Relaxed structures: SnSi9

In SnSi9, every Sn atom was replaced by Ge or Pb. Each began in the structure of SnSi9, and the atoms and the lattice relaxed within its symmetry.

GeSi9 (Imm2), held on the lattice of SnSi9, relaxed in PBEsol (VASP):
{"group": "Imm2", "cell": {"a": 3.913, "b": 19.588, "c": 5.542}, "sites": [["Ge", "2a", 0, 0, 0.2495], ["Si", "2b", 0, 0.5, 0.4921], ["Si", "4d", 0, 0.1018, 0.5021], ["Si", "4d", 0, 0.2007, 0.2505], ["Si", "4d", 0, 0.3, 0.5017], ["Si", "4d", 0, 0.3992, 0.2499]]}
